Relaxed structures: Ba3OS2

In Ba3OS2, a fraction x of the Ba atoms was replaced by Sr. Every composition used one cell of 12 atoms with 6 of these sites, and the atoms and the lattice relaxed.

Ba3OS2 (P-3m1), relaxed in BEEF-vdW (VASP):
{"group": "P-3m1", "cell": {"a": 4.344, "c": 10.775}, "sites": [["Ba", "1a", 0, 0, 0], ["Ba", "2d", "1/3", "2/3", 0.3597], ["O", "1b", 0, 0, 0.5], ["S", "2d", "1/3", "2/3", 0.8201]]}

Ba3OS2 (P-3m1), relaxed in r2SCAN+D3(BJ) (our DFT code):
{"group": "P-3m1", "cell": {"a": 4.294, "c": 10.619}, "sites": [["Ba", "1a", 0, 0, 0], ["Ba", "2d", "1/3", "2/3", 0.6372], ["O", "1b", 0, 0, 0.5], ["S", "2d", "1/3", "2/3", 0.1815]]}

Ba5SrO2S4 (C2/m), relaxed in PBEsol (our DFT code) (doubtful: the result may have an error that comes from the set-up or the analysis):
{"group": "C2/m", "cell": {"a": 22.083, "b": 4.211, "c": 7.324, "beta": 109.35}, "sites": [["Ba", "2d", 0, 0.5, 0.5], ["Ba", "4i", 0.1788, 0, 0.8475], ["Ba", "4i", 0.1806, 0.5, 0.3423], ["O", "4i", 0.2497, 0, 0.2408], ["S", "4i", 0.0855, 0.5, 0.927], ["S", "4i", 0.0893, 0, 0.4136], ["Sr", "2a", 0, 0, 0]]}

Ba5SrO2S4 (C2/m), relaxed in r2SCAN (our DFT code) (doubtful: the result may have an error that comes from the set-up or the analysis):
{"group": "C2/m", "cell": {"a": 22.341, "b": 4.269, "c": 7.424, "beta": 109.39}, "sites": [["Ba", "2d", 0, 0.5, 0.5], ["Ba", "4i", 0.1789, 0, 0.8477], ["Ba", "4i", 0.1806, 0.5, 0.3424], ["O", "4i", 0.2498, 0, 0.2412], ["S", "4i", 0.0855, 0.5, 0.9271], ["S", "4i", 0.0893, 0, 0.4136], ["Sr", "2a", 0, 0, 0]]}

Ba3Sr3O2S4 (Cm), relaxed in PBEsol (our DFT code) (doubtful: the result may have an error that comes from the set-up or the analysis):
{"group": "Cm", "cell": {"a": 21.652, "b": 4.091, "c": 7.312, "beta": 109.11}, "sites": [["Ba", "2a", 0.1847, 0.5, 0.3422], ["Ba", "2a", 0.3176, 0.5, 0.1524], ["Ba", "2a", 0.498, 0, 0.5041], ["O", "2a", 0.2427, 0, 0.1958], ["O", "2a", 0.2534, 0.5, 0.7556], ["S", "2a", 0.0896, 0.5, 0.9214], ["S", "2a", 0.0906, 0, 0.4192], ["S", "2a", 0.4038, 0.5, 0.5918], ["S", "2a", 0.4161, 0, 0.0761], ["Sr", "2a", 0.003, 0, 0.0043], ["Sr", "2a", 0.177, 0, 0.8418], ["Sr", "2a", 0.3237, 0, 0.6951]]}

Ba3Sr3O2S4 (Cm), relaxed in r2SCAN (our DFT code) (doubtful: the result may have an error that comes from the set-up or the analysis):
{"group": "Cm", "cell": {"a": 21.883, "b": 4.145, "c": 7.411, "beta": 109.13}, "sites": [["Ba", "2a", 0.0021, 0.5, 0.4962], ["Ba", "2a", 0.1826, 0, 0.8487], ["Ba", "2a", 0.3153, 0, 0.6581], ["O", "2a", 0.2466, 0, 0.2439], ["O", "2a", 0.2572, 0.5, 0.8045], ["S", "2a", 0.0838, 0.5, 0.9242], ["S", "2a", 0.0966, 0, 0.4081], ["S", "2a", 0.4091, 0.5, 0.5799], ["S", "2a", 0.4105, 0, 0.0788], ["Sr", "2a", 0.1763, 0.5, 0.3043], ["Sr", "2a", 0.323, 0.5, 0.1578], ["Sr", "2a", 0.497, 0.5, 0.9955]]}

Ba3Sr3O2S4 (Cm), relaxed in BEEF-vdW (VASP) (doubtful: the result may have an error that comes from the set-up or the analysis):
{"group": "Cm", "cell": {"a": 22.117, "b": 4.188, "c": 7.446, "beta": 109.12}, "sites": [["Ba", "2a", 0.183, 0.5, 0.3432], ["Ba", "2a", 0.3182, 0.5, 0.1517], ["Ba", "2a", 0.498, 0, 0.5032], ["O", "2a", 0.2437, 0, 0.2004], ["O", "2a", 0.2532, 0.5, 0.7541], ["S", "2a", 0.0891, 0.5, 0.921], ["S", "2a", 0.0901, 0, 0.4204], ["S", "2a", 0.4046, 0.5, 0.5913], ["S", "2a", 0.4161, 0, 0.0751], ["Sr", "2a", 0.0027, 0, 0.004], ["Sr", "2a", 0.1764, 0, 0.8434], ["Sr", "2a", 0.3248, 0, 0.6922]]}

Ba3Sr3O2S4 (Cm), relaxed in r2SCAN+D3(BJ) (our DFT code) (doubtful: the result may have an error that comes from the set-up or the analysis):
{"group": "Cm", "cell": {"a": 21.783, "b": 4.128, "c": 7.356, "beta": 109.22}, "sites": [["Ba", "2a", 0.0022, 0.5, 0.4965], ["Ba", "2a", 0.1825, 0, 0.8489], ["Ba", "2a", 0.3148, 0, 0.6559], ["O", "2a", 0.2472, 0, 0.2452], ["O", "2a", 0.2565, 0.5, 0.7998], ["S", "2a", 0.0841, 0.5, 0.926], ["S", "2a", 0.0966, 0, 0.4083], ["S", "2a", 0.4092, 0.5, 0.5794], ["S", "2a", 0.4102, 0, 0.0782], ["Sr", "2a", 0.177, 0.5, 0.3085], ["Sr", "2a", 0.3228, 0.5, 0.1575], ["Sr", "2a", 0.4969, 0.5, 0.9959]]}

BaSr5O2S4 (Cm), relaxed in PBEsol (our DFT code) (doubtful: the result may have an error that comes from the set-up or the analysis):
{"group": "Cm", "cell": {"a": 21.201, "b": 4.024, "c": 7.093, "beta": 109.24}, "sites": [["Ba", "2a", 0.1837, 0.5, 0.344], ["O", "2a", 0.2486, 0, 0.216], ["O", "2a", 0.2537, 0.5, 0.763], ["S", "2a", 0.0862, 0, 0.4228], ["S", "2a", 0.0875, 0.5, 0.9145], ["S", "2a", 0.4071, 0.5, 0.5789], ["S", "2a", 0.4119, 0, 0.082], ["Sr", "2a", 0.0004, 0, 0.0011], ["Sr", "2a", 0.1794, 0, 0.8457], ["Sr", "2a", 0.32, 0.5, 0.1518], ["Sr", "2a", 0.3236, 0, 0.6794], ["Sr", "2a", 0.4978, 0, 0.5008]]}

BaSr5O2S4 (Cm), relaxed in r2SCAN (our DFT code) (doubtful: the result may have an error that comes from the set-up or the analysis):
{"group": "Cm", "cell": {"a": 21.406, "b": 4.073, "c": 7.182, "beta": 109.27}, "sites": [["Ba", "2a", 0.1839, 0.5, 0.3435], ["O", "2a", 0.2487, 0, 0.215], ["O", "2a", 0.2538, 0.5, 0.7637], ["S", "2a", 0.0863, 0, 0.4232], ["S", "2a", 0.0874, 0.5, 0.9142], ["S", "2a", 0.4068, 0.5, 0.5788], ["S", "2a", 0.4119, 0, 0.0821], ["Sr", "2a", 0.0004, 0, 0.0012], ["Sr", "2a", 0.1795, 0, 0.8458], ["Sr", "2a", 0.3198, 0.5, 0.1513], ["Sr", "2a", 0.3237, 0, 0.6804], ["Sr", "2a", 0.4978, 0, 0.5007]]}

Sr3OS2 (P-3m1), relaxed in r2SCAN+D3(BJ) (our DFT code):
{"group": "P-3m1", "cell": {"a": 4.03, "c": 9.973}, "sites": [["O", "1b", 0, 0, 0.5], ["S", "2d", "1/3", "2/3", 0.1808], ["Sr", "1a", 0, 0, 0], ["Sr", "2d", "1/3", "2/3", 0.6386]]}
